Relaxed structures: Sc3GaN4

In Sc3GaN4, one N atom in 16 (next to 3 Ga and 3 Sc) was replaced by C, O or S. All runs used one cell of 32 atoms, in which the atoms and the lattice relaxed.

Sc3GaN4 (R-3m), relaxed in r2SCAN:
{"group": "R-3m", "cell": {"a": 3.148, "c": 30.403}, "sites": [["Ga", "3a", 0, 0, 0], ["N", "6c", 0, 0, 0.1238], ["N", "6c", 0, 0, 0.3721], ["Sc", "3b", 0, 0, 0.5], ["Sc", "6c", 0, 0, 0.2526]]}

Sc3GaN4 (R-3m), relaxed in r2SCAN+D3(BJ)-ATM:
{"group": "R-3m", "cell": {"a": 3.14, "c": 30.328}, "sites": [["Ga", "3a", 0, 0, 0], ["N", "6c", 0, 0, 0.1238], ["N", "6c", 0, 0, 0.3721], ["Sc", "3b", 0, 0, 0.5], ["Sc", "6c", 0, 0, 0.2526]]}

C substituting for N (next to 3 Ga and 3 Sc) in Sc3GaN4 (R-3m), 1 in 16, relaxed in r2SCAN:
{"group": "R3m", "cell": {"a": 6.319, "c": 30.427}, "sites": [["C", "3a", 0, 0, 0.8702], ["Ga", "3a", 0, 0, 0.4995], ["Ga", "9b", 0.0003, 0.5002, 0.5011], ["N", "3a", 0, 0, 0.1285], ["N", "3a", 0, 0, 0.3757], ["N", "3a", 0, 0, 0.6241], ["N", "9b", 0.0043, 0.5022, 0.1264], ["N", "9b", 0.1667, 0.3333, 0.7093], ["N", "9b", 0.167, 0.334, 0.2057], ["N", "9b", 0.167, 0.3341, 0.9573], ["Sc", "3a", 0, 0, 0.2477], ["Sc", "3a", 0, 0, 0.753], ["Sc", "3a", 0, 0, 0], ["Sc", "9b", 0.0002, 0.5001, 0.7528], ["Sc", "9b", 0.0005, 0.5003, 0.0003], ["Sc", "9b", 0.0018, 0.5009, 0.2475]]}

C substituting for N (next to 3 Ga and 3 Sc) in Sc3GaN4 (R-3m), 1 in 16, relaxed in PBE:
{"group": "R3m", "cell": {"a": 6.353, "c": 30.56}, "sites": [["C", "3a", 0, 0, 0.1296], ["Ga", "3a", 0, 0, 0.5005], ["Ga", "9b", 0.1672, 0.3344, 0.8321], ["N", "3a", 0, 0, 0.3758], ["N", "3a", 0, 0, 0.6244], ["N", "3a", 0, 0, 0.8717], ["N", "9b", 0, 0.5, 0.6241], ["N", "9b", 0.0006, 0.5003, 0.3759], ["N", "9b", 0.0008, 0.5004, 0.1272], ["N", "9b", 0.1689, 0.3378, 0.2074], ["Sc", "3a", 0, 0, 0], ["Sc", "3a", 0, 0, 0.2472], ["Sc", "3a", 0, 0, 0.7522], ["Sc", "9b", 0.1668, 0.3336, 0.5807], ["Sc", "9b", 0.1669, 0.3338, 0.333], ["Sc", "9b", 0.1675, 0.3349, 0.0857]]}

C substituting for N (next to 3 Ga and 3 Sc) in Sc3GaN4 (R-3m), 1 in 16, relaxed in r2SCAN+D3(BJ)-ATM:
{"group": "R3m", "cell": {"a": 6.304, "c": 30.349}, "sites": [["C", "3a", 0, 0, 0.1298], ["Ga", "3a", 0, 0, 0.5005], ["Ga", "9b", 0.1668, 0.3336, 0.8323], ["N", "3a", 0, 0, 0.3759], ["N", "3a", 0, 0, 0.6243], ["N", "3a", 0, 0, 0.8715], ["N", "9b", 0.0007, 0.5003, 0.1277], ["N", "9b", 0.0007, 0.5004, 0.376], ["N", "9b", 0.1667, 0.3333, 0.9573], ["N", "9b", 0.1688, 0.3375, 0.2069], ["Sc", "3a", 0, 0, 0.0001], ["Sc", "3a", 0, 0, 0.247], ["Sc", "3a", 0, 0, 0.7524], ["Sc", "9b", 0.1668, 0.3336, 0.5805], ["Sc", "9b", 0.1669, 0.3338, 0.333], ["Sc", "9b", 0.1675, 0.3351, 0.0858]]}

O substituting for N (next to 3 Ga and 3 Sc) in Sc3GaN4 (R-3m), 1 in 16, relaxed in r2SCAN:
{"group": "R3m", "cell": {"a": 6.281, "c": 30.508}, "sites": [["Ga", "3a", 0, 0, 0.5004], ["Ga", "9b", 0.1732, 0.3464, 0.8312], ["N", "3a", 0, 0, 0.1273], ["N", "3a", 0, 0, 0.3767], ["N", "3a", 0, 0, 0.6232], ["N", "9b", 0.0002, 0.5001, 0.3766], ["N", "9b", 0.0008, 0.5004, 0.6234], ["N", "9b", 0.0016, 0.5008, 0.8716], ["N", "9b", 0.1686, 0.3372, 0.4629], ["O", "3a", 0, 0, 0.8755], ["Sc", "3a", 0, 0, 0.2482], ["Sc", "3a", 0, 0, 0.7521], ["Sc", "3a", 0, 0, 0.9999], ["Sc", "9b", 0.0024, 0.5012, 0.2486], ["Sc", "9b", 0.1667, 0.3334, 0.3334], ["Sc", "9b", 0.1672, 0.3343, 0.0846]]}

O substituting for N (next to 3 Ga and 3 Sc) in Sc3GaN4 (R-3m), 1 in 16, relaxed in PBE:
{"group": "R3m", "cell": {"a": 6.317, "c": 30.662}, "sites": [["Ga", "3a", 0, 0, 0.4996], ["Ga", "9b", 0.0132, 0.5066, 0.5022], ["N", "3a", 0, 0, 0.3767], ["N", "3a", 0, 0, 0.6234], ["N", "3a", 0, 0, 0.8732], ["N", "9b", 0.0038, 0.5019, 0.8708], ["N", "9b", 0.1668, 0.3335, 0.9568], ["N", "9b", 0.167, 0.334, 0.7097], ["N", "9b", 0.1675, 0.3349, 0.4614], ["O", "3a", 0, 0, 0.1238], ["Sc", "3a", 0, 0, 0.0001], ["Sc", "3a", 0, 0, 0.2482], ["Sc", "3a", 0, 0, 0.7516], ["Sc", "9b", 0.001, 0.5005, 0.249], ["Sc", "9b", 0.1667, 0.3333, 0.3333], ["Sc", "9b", 0.1678, 0.3357, 0.0845]]}

O substituting for N (next to 3 Ga and 3 Sc) in Sc3GaN4 (R-3m), 1 in 16, relaxed in r2SCAN+D3(BJ)-ATM:
{"group": "R3m", "cell": {"a": 6.265, "c": 30.431}, "sites": [["Ga", "3a", 0, 0, 0.4996], ["Ga", "9b", 0.0128, 0.5064, 0.5021], ["N", "3a", 0, 0, 0.3769], ["N", "3a", 0, 0, 0.6233], ["N", "3a", 0, 0, 0.8727], ["N", "9b", 0.0038, 0.5019, 0.8704], ["N", "9b", 0.1668, 0.3335, 0.9567], ["N", "9b", 0.1671, 0.3342, 0.7099], ["N", "9b", 0.1675, 0.3349, 0.4617], ["O", "3a", 0, 0, 0.1247], ["Sc", "3a", 0, 0, 0.0001], ["Sc", "3a", 0, 0, 0.2479], ["Sc", "3a", 0, 0, 0.7519], ["Sc", "9b", 0, 0.5, 0], ["Sc", "9b", 0.001, 0.5005, 0.2487], ["Sc", "9b", 0.1679, 0.3358, 0.0848]]}

S substituting for N (next to 3 Ga and 3 Sc) in Sc3GaN4 (R-3m), 1 in 16, relaxed in r2SCAN:
{"group": "R3m", "cell": {"a": 6.351, "c": 30.894}, "sites": [["Ga", "3a", 0, 0, 0.4997], ["Ga", "9b", 0.0274, 0.5137, 0.5032], ["N", "3a", 0, 0, 0.3747], ["N", "3a", 0, 0, 0.624], ["N", "3a", 0, 0, 0.8731], ["N", "9b", 0.0002, 0.5001, 0.6236], ["N", "9b", 0.0002, 0.5001, 0.3757], ["N", "9b", 0.1672, 0.3344, 0.4615], ["N", "9b", 0.1685, 0.3369, 0.2066], ["S", "3a", 0, 0, 0.1302], ["Sc", "3a", 0, 0, 0.2475], ["Sc", "3a", 0, 0, 0.752], ["Sc", "3a", 0, 0, 0.9994], ["Sc", "9b", 0.0046, 0.5023, 0.2492], ["Sc", "9b", 0.1677, 0.3354, 0.3321], ["Sc", "9b", 0.1741, 0.3482, 0.0813]]}

S substituting for N (next to 3 Ga and 3 Sc) in Sc3GaN4 (R-3m), 1 in 16, relaxed in PBE:
{"group": "R3m", "cell": {"a": 6.385, "c": 31.045}, "sites": [["Ga", "3a", 0, 0, 0.4994], ["Ga", "9b", 0.027, 0.5135, 0.5034], ["N", "3a", 0, 0, 0.3746], ["N", "3a", 0, 0, 0.6241], ["N", "3a", 0, 0, 0.8737], ["N", "9b", 0.0001, 0.5001, 0.3755], ["N", "9b", 0.0002, 0.5001, 0.6237], ["N", "9b", 0.1671, 0.3343, 0.4611], ["N", "9b", 0.1683, 0.3366, 0.207], ["S", "3a", 0, 0, 0.1299], ["Sc", "3a", 0, 0, 0.2477], ["Sc", "3a", 0, 0, 0.7519], ["Sc", "3a", 0, 0, 0.9993], ["Sc", "9b", 0.0047, 0.5024, 0.2494], ["Sc", "9b", 0.1677, 0.3355, 0.3321], ["Sc", "9b", 0.174, 0.348, 0.081]]}

S substituting for N (next to 3 Ga and 3 Sc) in Sc3GaN4 (R-3m), 1 in 16, relaxed in r2SCAN+D3(BJ)-ATM:
{"group": "R3m", "cell": {"a": 6.335, "c": 30.813}, "sites": [["Ga", "3a", 0, 0, 0.0003], ["Ga", "9b", 0.1803, 0.3606, 0.3301], ["N", "3a", 0, 0, 0.1253], ["N", "3a", 0, 0, 0.6268], ["N", "3a", 0, 0, 0.8761], ["N", "9b", 0.001, 0.5005, 0.3718], ["N", "9b", 0.0036, 0.5018, 0.6268], ["N", "9b", 0.1668, 0.3335, 0.2097], ["N", "9b", 0.1668, 0.3336, 0.4577], ["S", "3a", 0, 0, 0.3698], ["Sc", "3a", 0, 0, 0.2525], ["Sc", "3a", 0, 0, 0.5006], ["Sc", "3a", 0, 0, 0.748], ["Sc", "9b", 0.0021, 0.501, 0.5012], ["Sc", "9b", 0.0149, 0.5075, 0.752], ["Sc", "9b", 0.1689, 0.3378, 0.5842]]}
